Relaxed structures: CsRbTeF6

One point defect at a time was put into CsRbTeF6: F vacancy (4-fold site); F interstitial. The perfect cell has 27 atoms. Its lattice was held, and the atoms relaxed.

CsRbTeF6 (P3), relaxed in HSE06:
{"group": "P3", "cell": {"a": 6.75, "c": 4.504}, "sites": [["Cs", "1a", 0, 0, 0.9861], ["F", "3d", 0.0138, 0.578, 0.1169], ["F", "3d", 0.4176, 0.1589, 0.5253], ["Rb", "1b", "1/3", "2/3", 0.6075], ["Te", "1c", "2/3", "1/3", 0.2447]]}

CsRbTeF6 (P3), relaxed in PBEsol:
{"group": "P3", "cell": {"a": 6.615, "c": 4.468}, "sites": [["Cs", "1a", 0, 0, 0.0011], ["F", "3d", 0.0195, 0.5694, 0.1058], ["F", "3d", 0.4047, 0.1594, 0.5327], ["Rb", "1b", "1/3", "2/3", 0.6031], ["Te", "1c", "2/3", "1/3", 0.2452]]}

CsRbTeF6 (P3), relaxed in r2SCAN+D3(BJ)-ATM:
{"group": "P3", "cell": {"a": 6.627, "c": 4.375}, "sites": [["Cs", "1a", 0, 0, 0.0008], ["F", "3d", 0.0233, 0.5691, 0.1098], ["F", "3d", 0.4098, 0.1647, 0.5302], ["Rb", "1b", "1/3", "2/3", 0.6082], ["Te", "1c", "2/3", "1/3", 0.2361]]}

A neutral F vacancy (4-fold site) in CsRbTeF6 (P3), 27-atom cell, spin-polarized, relaxed in HSE06:
26
Lattice="-6.7503 0 -4.5041 3.3751 5.8459 -4.5041 3.3751 -5.8459 -4.5041" pbc="T T T"
F -0.527 -1.797 -11.281
Cs 0.026 0.097 -9.052
F 1.622 -2.595 -8.707
F -1.954 -3.086 -8.581
F 3.844 -0.032 -8.524
F 1.478 2.713 -8.452
Te -0.015 -3.831 -7.972
F -1.815 3.072 -8.011
Te 3.443 2 -7.882
Te -3.491 2.023 -7.373
F -1.99 0.543 -6.98
F -4.763 0.392 -6.853
F -0.165 -2.291 -6.78
F 1.408 -4.336 -6.731
F -1.164 -4.664 -6.637
F 2.324 0.978 -6.633
F 4.865 1.51 -6.636
F 3.159 3.434 -6.586
Rb 3.284 -1.91 -6.4
Rb -3.32 -1.964 -6.236
Rb 0.172 3.994 -6.208
Cs -0.056 0.042 -4.551
Cs -6.644 -0.046 -4.51
F 1.594 -2.456 -3.998
F -3.145 -0.061 -3.959
F 1.427 2.538 -3.778

A neutral F vacancy (4-fold site) in CsRbTeF6 (P3), 27-atom cell, spin-polarized, relaxed in PBEsol:
26
Lattice="-6.6149 0 -4.468 3.3074 5.7287 -4.468 3.3074 -5.7287 -4.468" pbc="T T T"
F -0.499 -1.718 -11.115
Cs 0.065 0.105 -8.935
Cs -3.215 5.679 -8.901
F 1.657 -2.635 -8.721
F -1.934 -2.978 -8.568
F 3.687 -0.065 -8.485
F 1.486 2.775 -8.444
F -1.73 3.004 -7.953
Te -0.024 -3.758 -7.932
Te 3.377 1.968 -7.809
Te -3.41 1.972 -7.255
F -1.922 0.477 -6.875
F -4.728 0.365 -6.77
F 1.412 -4.348 -6.674
F -0.093 -2.171 -6.725
F -1.218 -4.556 -6.556
F 2.176 0.974 -6.554
F 4.81 1.417 -6.542
F 3.139 3.434 -6.491
Rb 3.191 -1.876 -6.362
Rb -3.271 -1.961 -6.206
Rb 0.206 3.93 -6.181
Cs -0.077 0.049 -4.499
F 1.609 -2.422 -4.013
F -3.196 -0.089 -4.004
F 1.415 2.537 -3.774

A neutral F vacancy (4-fold site) in CsRbTeF6 (P3), 27-atom cell, spin-polarized, relaxed in r2SCAN:
26
Lattice="-6.6567 0 -4.4047 3.3284 5.7649 -4.4047 3.3284 -5.7649 -4.4047" pbc="T T T"
F -0.433 -1.769 -11.029
Cs 0.088 0.088 -8.815
F 1.675 -2.638 -8.512
F -1.928 -2.92 -8.393
F 3.674 -0.088 -8.349
F 1.5 2.82 -8.294
F -1.703 2.977 -7.939
Te -0.03 -3.775 -7.805
Te 3.401 1.981 -7.739
Te -3.42 1.964 -7.288
F -1.956 0.475 -6.785
F -4.739 0.395 -6.701
F -0.091 -2.23 -6.59
F -1.227 -4.547 -6.453
F 1.365 -4.366 -6.543
F 2.212 1.025 -6.482
F 4.804 1.399 -6.484
F 3.199 3.415 -6.413
Rb 3.251 -1.855 -6.221
Rb -3.349 -1.974 -6.051
Rb 0.186 3.906 -6.068
Cs -6.588 0.018 -4.407
Cs -0.114 0.026 -4.436
F 1.656 -2.444 -3.926
F -3.233 -0.097 -3.88
F 1.404 2.561 -3.75

A neutral F vacancy (4-fold site) in CsRbTeF6 (P3), 27-atom cell, spin-polarized, relaxed in r2SCAN+D3(BJ)-ATM:
26
Lattice="-6.6267 0 -4.3749 3.3133 5.7388 -4.3749 3.3133 -5.7388 -4.3749" pbc="T T T"
F -0.418 -1.756 -10.966
Cs 0.088 0.086 -8.751
F 1.675 -2.629 -8.457
F -1.909 -2.868 -8.341
F 3.643 -0.094 -8.298
F 1.494 2.82 -8.24
F -1.681 2.955 -7.906
Te -0.029 -3.757 -7.757
Te 3.385 1.969 -7.687
Te -3.404 1.952 -7.257
F -4.718 0.385 -6.66
F -1.945 0.469 -6.731
F 1.361 -4.358 -6.492
F -0.076 -2.218 -6.534
F -1.237 -4.518 -6.408
F 2.188 1.021 -6.43
F 4.78 1.374 -6.429
F 3.193 3.404 -6.358
Rb 3.237 -1.834 -6.17
Rb -3.342 -1.973 -6.003
Rb 0.183 3.883 -6.029
Cs -6.561 0.039 -4.382
Cs -0.12 0.019 -4.404
F 1.667 -2.444 -3.899
F -3.231 -0.106 -3.855
F 1.383 2.552 -3.726

A neutral F interstitial in CsRbTeF6 (P3), 27-atom cell, spin-polarized, relaxed in HSE06:
28
Lattice="-6.7503 0 -4.5041 3.3751 5.8459 -4.5041 3.3751 -5.8459 -4.5041" pbc="T T T"
Cs 0.083 -0.08 -9.253
F -1.473 -3.3 -8.877
F 3.469 -0.141 -8.821
F 1.245 -2.94 -8.667
F -2.964 -0.153 -8.619
F -1.383 2.573 -8.542
Te -3.31 1.825 -8.006
Te 3.433 2.048 -7.849
Te -0.109 -3.855 -7.548
F -0.513 -1.956 -7.066
F 1.978 1.068 -6.906
F -3.399 3.458 -6.897
F -4.616 0.926 -6.838
F 4.75 1.033 -6.769
Rb 3.573 -1.817 -6.551
F -2.168 1.204 -6.573
Rb -0.055 3.785 -6.309
F -1.485 -4.086 -6.164
F 3.329 3.065 -6.222
F 1.096 -3.442 -6.015
Rb -3.32 -1.68 -6.024
Cs 0.211 0.002 -4.768
F 1.392 2.671 -4.102
F -1.405 -2.387 -3.795
F -4.391 0.182 -3.601
F 1.606 -2.45 -3.54
F -2.02 0.515 -3.024
Cs -0.308 0.034 -0.383

A neutral F interstitial in CsRbTeF6 (P3), 27-atom cell, spin-polarized, relaxed in PBEsol:
28
Lattice="-6.6149 0 -4.468 3.3074 5.7287 -4.468 3.3074 -5.7287 -4.468" pbc="T T T"
Cs 0.029 -0.057 -9.104
F -1.4 -3.176 -8.876
F 3.31 -0.097 -8.751
F -3.035 -0.152 -8.589
F 1.35 -2.855 -8.549
F -1.329 2.574 -8.523
Te -3.272 1.853 -7.961
Te 3.369 1.951 -7.788
Te -0.082 -3.79 -7.505
F -0.531 -1.883 -6.966
F -4.627 0.984 -6.772
F 1.878 1.03 -6.787
F -3.314 3.527 -6.846
F 4.638 0.877 -6.661
F -2.115 1.186 -6.505
Rb 3.48 -1.827 -6.446
Rb -0.06 3.703 -6.304
F -1.548 -4.124 -6.214
F 3.303 3.077 -6.171
Rb -3.251 -1.61 -5.999
F 1.029 -3.387 -5.859
Cs 0.252 -0.075 -4.658
F 1.391 2.724 -4.124
F -1.44 -2.378 -3.849
F -4.188 0.154 -3.767
F 1.754 -2.554 -3.542
F -1.916 0.46 -2.892
Cs -0.291 0.045 -0.299

A neutral F interstitial in CsRbTeF6 (P3), 27-atom cell, spin-polarized, relaxed in r2SCAN:
28
Lattice="-6.6567 0 -4.4047 3.3284 5.7649 -4.4047 3.3284 -5.7649 -4.4047" pbc="T T T"
Cs 0.064 -0.051 -8.998
F -1.488 -3.203 -8.739
F 1.36 -2.864 -8.478
F 3.269 -0.124 -8.536
F -3.016 -0.196 -8.401
F -1.331 2.566 -8.382
Te -3.275 1.838 -7.861
Te 3.381 2 -7.686
Te -0.081 -3.827 -7.46
F -0.504 -1.943 -6.896
F -4.62 1.005 -6.674
F -3.309 3.473 -6.74
F 1.91 1.176 -6.638
F 4.576 0.958 -6.496
F -2.14 1.192 -6.406
Rb 3.487 -1.87 -6.291
F 3.374 3.211 -6.16
Rb -0.077 3.743 -6.19
F -1.438 -4.144 -6.096
F 1.076 -3.448 -5.887
Rb -3.274 -1.627 -5.9
Cs 2.978 -5.712 -4.691
Cs 0.262 -0.071 -4.599
F 1.418 2.777 -4.044
F -1.467 -2.382 -3.801
F -4.298 0.145 -3.697
F 1.823 -2.641 -3.546
F -1.991 0.411 -2.921

A neutral F interstitial in CsRbTeF6 (P3), 27-atom cell, spin-polarized, relaxed in r2SCAN+D3(BJ)-ATM:
28
Lattice="-6.6267 0 -4.3749 3.3133 5.7388 -4.3749 3.3133 -5.7388 -4.3749" pbc="T T T"
Cs 0.054 -0.046 -8.922
F -1.487 -3.173 -8.689
F 3.226 -0.121 -8.462
F 1.384 -2.847 -8.416
F -3.029 -0.2 -8.343
F -1.318 2.563 -8.333
Te -3.263 1.842 -7.813
Te 3.366 1.989 -7.635
Te -0.075 -3.817 -7.426
F -0.497 -1.941 -6.838
F -3.278 3.473 -6.687
F -4.615 1.025 -6.625
F 1.897 1.194 -6.568
F 4.541 0.945 -6.431
F -2.129 1.184 -6.358
Rb 3.455 -1.874 -6.232
Rb -0.084 3.733 -6.152
F -1.432 -4.156 -6.074
F 3.381 3.234 -6.135
Rb -3.259 -1.621 -5.869
F 1.071 -3.454 -5.844
Cs 2.958 -5.686 -4.638
Cs 0.267 -0.083 -4.554
F 1.426 2.805 -4.02
F -1.48 -2.383 -3.791
F -4.27 0.141 -3.719
F 1.861 -2.677 -3.537
F -1.985 0.384 -2.898
